Relaxed structures: RbK2SbBr6

In RbK2SbBr6, one Br atom in 18 (site 2 of 2) was replaced by S, Cl or Se. All runs used one cell of 30 atoms, in which the atoms and the lattice relaxed.

RbK2SbBr6 (R3), relaxed in HSE06:
{"group": "R3", "cell": {"a": 8.166, "c": 21.245}, "sites": [["Br", "9b", 0.0056, 0.7347, 0.5929], ["Br", "9b", 0.0557, 0.3538, 0.1068], ["K", "3a", 0, 0, 0.2029], ["K", "3a", 0, 0, 0.7172], ["Rb", "3a", 0, 0, 0.0003], ["Sb", "3a", 0, 0, 0.512]]}

S substituting for Br (site 2 of 2) in RbK2SbBr6 (R3), 1 in 18, spin-polarized, relaxed in HSE06:
30
Lattice="4.1072 -7.0708 -0.0215 8.1216 -0.0535 0.0136 0.0352 0.0848 21.1336" pbc="T T T"
Br 5.152 -4.262 1.544
Br 1.901 -2.315 1.539
Br 5.198 -0.464 1.557
K 8.145 -4.737 2.776
Sb 4.081 -2.356 3.268
Br 2.675 -4.313 4.806
Br 6.485 -2.598 4.807
Br 3.063 -0.172 4.815
K 4.115 -7.028 6.066
Rb 8.098 -4.749 7.043
Br 10.038 -7.007 8.659
Br 5.259 -5.294 8.721
Br 9.127 -2.02 8.748
K 4.145 -2.431 9.792
Sb 7.958 -0.275 10.541
S 6.766 -1.837 11.788
Br 3.186 -4.968 11.883
Br 2.254 -0.293 11.889
K 8.147 -4.572 12.869
Rb 4.198 -2.249 14.05
Br 9.283 -6.511 15.546
Br 6.038 -4.597 15.547
Br 9.342 -2.751 15.574
K 4.155 -6.97 16.755
Sb 8.223 -4.632 17.284
Br 6.807 -6.61 18.797
Br 10.616 -4.906 18.815
Br 7.203 -2.432 18.83
K 4.128 -2.257 20.043
Rb 4.17 -6.971 21.072

S substituting for Br (site 2 of 2) in RbK2SbBr6 (R3), 1 in 18, spin-polarized, relaxed in PBEsol:
30
Lattice="4.0651 -6.9966 -0.0212 8.0214 -0.0627 0.0134 0.0351 0.0847 20.6476" pbc="T T T"
Br 5.109 -4.225 1.476
Br 1.861 -2.303 1.472
Br 5.134 -0.444 1.493
K 8.047 -4.698 2.703
Sb 4.032 -2.336 3.208
Br 2.62 -4.267 4.729
Br 6.415 -2.605 4.729
Br 3.043 -0.161 4.741
K 4.07 -6.956 5.9
Rb 8 -4.701 6.912
Br 9.907 -6.951 8.411
Br 5.18 -5.224 8.505
Br 9.045 -1.995 8.496
K 4.088 -2.396 9.576
Sb 7.86 -0.273 10.305
S 6.654 -1.849 11.547
Br 2.264 -0.299 11.634
Br 3.165 -4.886 11.65
K 8.051 -4.53 12.572
Rb 4.155 -2.232 13.736
Br 9.196 -6.446 15.142
Br 5.953 -4.565 15.166
Br 9.228 -2.707 15.179
K 4.106 -6.902 16.355
Sb 8.131 -4.59 16.899
Br 6.713 -6.548 18.388
Br 10.509 -4.891 18.414
Br 7.136 -2.405 18.43
K 4.08 -2.237 19.572
Rb 4.131 -6.897 20.601

S substituting for Br (site 2 of 2) in RbK2SbBr6 (R3), 1 in 18, spin-polarized, relaxed in r2SCAN:
30
Lattice="4.0976 -7.0554 -0.02 8.0909 -0.0601 0.0081 0.0212 0.073 20.8336" pbc="T T T"
Br 5.153 -4.261 1.491
Br 1.876 -2.326 1.487
Br 5.176 -0.446 1.508
K 8.114 -4.734 2.734
Sb 4.066 -2.355 3.22
Br 2.658 -4.311 4.763
Br 6.47 -2.603 4.76
Br 3.05 -0.171 4.771
K 4.102 -7.012 5.98
Rb 8.073 -4.741 6.941
Br 9.981 -6.994 8.517
Br 5.244 -5.255 8.582
Br 9.097 -2.025 8.595
K 4.112 -2.42 9.657
Sb 7.918 -0.281 10.406
S 6.728 -1.837 11.66
Br 2.269 -0.304 11.748
Br 3.183 -4.932 11.757
K 8.109 -4.589 12.665
Rb 4.171 -2.27 13.853
Br 9.258 -6.519 15.284
Br 5.99 -4.625 15.297
Br 9.288 -2.746 15.313
K 4.127 -6.975 16.511
Sb 8.184 -4.644 17.033
Br 6.766 -6.619 18.548
Br 10.582 -4.928 18.565
Br 7.167 -2.442 18.581
K 4.1 -2.268 19.748
Rb 4.147 -6.97 20.775

Cl substituting for Br (site 2 of 2) in RbK2SbBr6 (R3), 1 in 18, relaxed in HSE06:
30
Lattice="4.1033 -7.0713 -0.0257 8.1397 -0.0387 0.0168 0.0434 0.1017 21.1981" pbc="T T T"
Br 5.146 -4.273 1.557
Br 1.904 -2.309 1.561
Br 5.214 -0.48 1.571
K 8.157 -4.741 2.77
Sb 4.088 -2.365 3.281
Br 2.676 -4.335 4.8
Br 6.497 -2.629 4.815
Br 3.087 -0.168 4.832
K 8.145 -0.038 6.051
Rb 8.163 -4.739 7.065
Br 10.054 -7.05 8.646
Br 5.226 -5.213 8.67
Br 9.188 -1.976 8.723
K 4.109 -2.37 9.889
Sb 8.114 -0.053 10.421
Cl 6.713 -1.942 11.806
Br 3.115 -4.856 11.913
Br 2.402 -0.221 11.911
K 8.126 -4.55 12.976
Rb 4.192 -2.254 14.079
Br 9.28 -6.514 15.634
Br 9.341 -2.735 15.645
Br 6.031 -4.573 15.658
K 4.148 -6.964 16.843
Sb 8.229 -4.62 17.366
Br 6.814 -6.593 18.883
Br 10.632 -4.887 18.9
Br 7.223 -2.421 18.92
K 4.136 -2.252 20.112
Rb 4.167 -6.963 21.142

Cl substituting for Br (site 2 of 2) in RbK2SbBr6 (R3), 1 in 18, relaxed in PBEsol:
30
Lattice="4.0588 -6.9908 -0.0253 8.0386 -0.0457 0.0177 0.046 0.1031 20.726" pbc="T T T"
Br 5.111 -4.23 1.484
Br 1.867 -2.299 1.491
Br 5.148 -0.453 1.504
K 8.06 -4.694 2.701
Sb 4.042 -2.34 3.221
Br 2.628 -4.29 4.717
Br 6.428 -2.625 4.736
Br 3.063 -0.158 4.755
K 8.044 -0.045 5.918
Rb 8.065 -4.689 6.928
Br 5.158 -5.128 8.448
Br 5.854 0.004 8.445
Br 9.095 -1.963 8.495
K 4.051 -2.345 9.664
Sb 8.007 -0.058 10.205
Cl 6.606 -1.932 11.565
Br 3.092 -4.792 11.686
Br 2.375 -0.233 11.675
K 8.028 -4.5 12.687
Rb 4.148 -2.228 13.781
Br 9.197 -6.44 15.239
Br 5.945 -4.532 15.284
Br 9.229 -2.679 15.261
K 4.102 -6.884 16.457
Sb 8.139 -4.568 16.991
Br 6.722 -6.519 18.485
Br 10.522 -4.858 18.507
Br 7.159 -2.385 18.531
K 4.094 -2.224 19.661
Rb 4.131 -6.88 20.69

Cl substituting for Br (site 2 of 2) in RbK2SbBr6 (R3), 1 in 18, relaxed in r2SCAN:
30
Lattice="4.0968 -7.0556 -0.0288 8.1077 -0.0496 0.0152 0.0397 0.1098 20.9031" pbc="T T T"
Br 5.153 -4.27 1.503
Br 1.883 -2.319 1.508
Br 5.194 -0.458 1.523
K 8.129 -4.739 2.729
Sb 4.076 -2.362 3.235
Br 2.662 -4.334 4.753
Br 6.484 -2.637 4.772
Br 3.077 -0.168 4.792
K 8.111 -0.046 5.967
Rb 8.137 -4.733 6.968
Br 5.209 -5.173 8.525
Br 5.903 0.007 8.525
Br 9.166 -1.985 8.576
K 4.084 -2.365 9.754
Sb 8.076 -0.057 10.281
Cl 6.668 -1.945 11.662
Br 3.111 -4.84 11.782
Br 2.395 -0.225 11.773
K 8.095 -4.539 12.783
Rb 4.184 -2.248 13.885
Br 9.268 -6.501 15.375
Br 5.992 -4.574 15.414
Br 9.306 -2.705 15.392
K 4.134 -6.946 16.603
Sb 8.204 -4.61 17.12
Br 6.787 -6.581 18.637
Br 10.608 -4.89 18.657
Br 7.203 -2.413 18.683
K 4.122 -2.24 19.826
Rb 4.163 -6.937 20.851

Se substituting for Br (site 2 of 2) in RbK2SbBr6 (R3), 1 in 18, spin-polarized, relaxed in HSE06:
30
Lattice="4.0903 -7.0678 -0.005 8.1548 -0.0148 0.0003 0.0006 0.0156 21.1379" pbc="T T T"
Br 5.137 -4.267 1.56
Br 1.885 -2.309 1.553
Br 5.2 -0.467 1.556
K 8.154 -4.707 2.771
Sb 4.073 -2.347 3.276
Br 2.654 -4.294 4.819
Br 6.48 -2.584 4.81
Br 3.074 -0.144 4.804
K 4.092 -7.032 6.036
Rb 8.11 -4.722 7.056
Br 10.071 -6.976 8.64
Br 5.24 -5.291 8.693
Br 9.181 -1.959 8.677
K 4.145 -2.397 9.748
Sb 8.044 -0.204 10.481
Br 3.21 -4.923 11.848
Br 2.326 -0.279 11.822
Se 6.803 -1.85 11.859
K 8.221 -4.704 12.922
Rb 4.097 -2.319 14.102
Br 9.244 -6.588 15.596
Br 6.001 -4.674 15.557
Br 9.297 -2.819 15.611
K 4.094 -7.039 16.789
Sb 8.166 -4.693 17.315
Br 6.74 -6.669 18.832
Br 10.571 -4.943 18.843
Br 7.149 -2.478 18.832
K 4.075 -2.33 20.06
Rb 4.087 -7.045 21.102

Se substituting for Br (site 2 of 2) in RbK2SbBr6 (R3), 1 in 18, spin-polarized, relaxed in PBEsol:
30
Lattice="4.0344 -6.9929 -0.0061 8.0514 -0.01 -0.0033 -0.0087 0.0136 20.6343" pbc="T T T"
Br 5.091 -4.227 1.48
Br 1.838 -2.309 1.475
Br 5.121 -0.445 1.477
K 8.048 -4.663 2.688
Sb 4.017 -2.327 3.203
Br 2.598 -4.251 4.734
Br 6.409 -2.574 4.714
Br 3.047 -0.13 4.716
K 4.034 -6.964 5.878
Rb 7.999 -4.665 6.903
Br 9.919 -6.904 8.395
Br 9.076 -1.94 8.437
Br 5.164 -5.225 8.467
K 4.093 -2.366 9.513
Sb 7.936 -0.19 10.249
Br 3.182 -4.832 11.603
Se 6.673 -1.819 11.642
Br 2.337 -0.293 11.553
K 8.104 -4.648 12.592
Rb 4.032 -2.291 13.795
Br 5.896 -4.645 15.146
Br 9.139 -6.515 15.181
Br 9.154 -2.766 15.196
K 4.03 -6.968 16.375
Sb 8.049 -4.642 16.911
Br 6.622 -6.592 18.412
Br 10.437 -4.911 18.42
Br 7.062 -2.432 18.41
K 4.01 -2.309 19.56
Rb 12.071 -6.984 20.614

Se substituting for Br (site 2 of 2) in RbK2SbBr6 (R3), 1 in 18, spin-polarized, relaxed in r2SCAN:
30
Lattice="4.0724 -7.0466 -0.0045 8.1274 -0.01 -0.0026 -0.007 0.0096 20.8179" pbc="T T T"
Br 5.139 -4.263 1.502
Br 1.859 -2.322 1.498
Br 5.174 -0.446 1.5
K 8.124 -4.694 2.724
Sb 4.058 -2.343 3.223
Br 2.636 -4.29 4.773
Br 6.468 -2.575 4.755
Br 3.063 -0.138 4.753
K 4.072 -7.009 5.946
Rb 8.081 -4.702 6.946
Br 10.01 -6.95 8.492
Br 5.228 -5.251 8.544
Br 9.153 -1.96 8.525
K 4.121 -2.386 9.597
Sb 8.005 -0.204 10.345
Br 3.202 -4.882 11.708
Se 6.761 -1.829 11.736
Br 2.339 -0.293 11.669
K 8.181 -4.698 12.702
Rb 4.072 -2.318 13.902
Br 9.226 -6.575 15.326
Br 5.957 -4.686 15.283
Br 9.248 -2.796 15.338
K 4.071 -7.026 16.529
Sb 8.128 -4.683 17.05
Br 6.697 -6.657 18.571
Br 10.536 -4.939 18.579
Br 7.117 -2.461 18.566
K 4.052 -2.33 19.741
Rb 12.187 -7.042 20.785
